Magnetic moments of GdMn6Ge6 (P6/mmm)

The starting structure is that of LuFe6Ge6 (P6/mmm), with Lu replaced by Gd, and Fe replaced by Mn.

Method
VASP relaxed the atoms and the lattice in PBE+U, with PBE PAW potentials (Mn_pv, Ge_d, Gd), a 520 eV cutoff, Gaussian smearing of 0.1 eV, U = 6 eV on Gd f and 6×6×3 k-points along the computed cell's own vectors. The spins are collinear and spin–orbit coupling is left out, so no moment has an orbital part. An atom's moment is the part within a sphere round it, so the atoms' moments needn't add up to the cell's. In a test, such moments on V to Ni lay typically 0.2 to 0.4 μB from measured ordered moments. In a test, a search of spin orders like the one below ended with antiparallel spins for three in four known antiferromagnets, and with parallel ones for seven in eight ferromagnets.

Computing times, on virtual CPUs of a shared Intel Xeon server
Method | k-points | Work | Runs | Total CPU time
PBE+U (VASP) | 6×6×3 | 1 cell of 13 atoms, relaxed | 5 | 2.6 h
A total includes any relaxation, mostly from another method's geometry, and further runs for band edges, spin states, other properties or references, whose cells and meshes can differ.

The PBE+U formation energy is against the pure elements, each relaxed by the same method, and has no fitted corrections. In a test on known compounds, such values lay typically 0.05 eV per atom from measured enthalpies, and over 0.18 in one case of ten. It doesn't show whether the crystal is stable against other compounds.

Results
Net spin moment of the 13-atom cell: PBE+U gives 4.91 μB
Formation energy: PBE+U gives −0.293 eV/atom
Volume: PBE+U gives 14.68 Å³ per atom

In PBE+U the state given has antiparallel spins that don't cancel, and no gap or one of under 0.1 eV. Its spins started with sizes of 4 μB on Mn and 7 μB on Gd. The crystal was first relaxed from a start with the spin of Gd opposed to those of the 3d metals, and two other patterns of signs were then tried at that geometry. The first state is the one given. The nearest other had parallel spins, with a net moment of 18.92 μB for this cell, and lay 29 meV per atom of Gd or Mn above it. An order that wasn't tried may lie lower. The relaxation kept the symmetry of the atoms and their starting spins. Any distortions of under 0.02 Å were then averaged out.

Structure
The crystal is hexagonal (P6/mmm). Its 13-atom cell in JSON:
{"lattice_angstrom": [[5.1881, 0.0, 0.0], [-2.594, 4.493, 0.0], [0.0, 0.0, 8.1896]], "species": ["Mn", "Mn", "Mn", "Mn", "Mn", "Mn", "Ge", "Ge", "Ge", "Ge", "Ge", "Ge", "Gd"], "fractional": [[0.0, 0.5, 0.2515], [0.5, 0.0, 0.2515], [0.5, 0.5, 0.2515], [0.0, 0.5, 0.7485], [0.5, 0.0, 0.7485], [0.5, 0.5, 0.7485], [0.0, 0.0, 0.3455], [0.0, 0.0, 0.6545], [0.6667, 0.3333, 0.5], [0.3333, 0.6667, 0.5], [0.6667, 0.3333, 0.0], [0.3333, 0.6667, 0.0], [0.0, 0.0, 0.0]]}

Spin moments in μB, in the same order of atoms:
PBE+U: 2.16 2.16 2.16 2.16 2.16 2.16 −0.10 −0.10 −0.11 −0.11 −0.11 −0.11 −7.02

Experiment
The measured lattice constant a is 5.242 Å (quoted by Mazet, 2000), while PBE+U gives 5.188 Å. The measured lattice constant c is 8.184 Å (quoted by Mazet, 2000), while PBE+U gives 8.190 Å.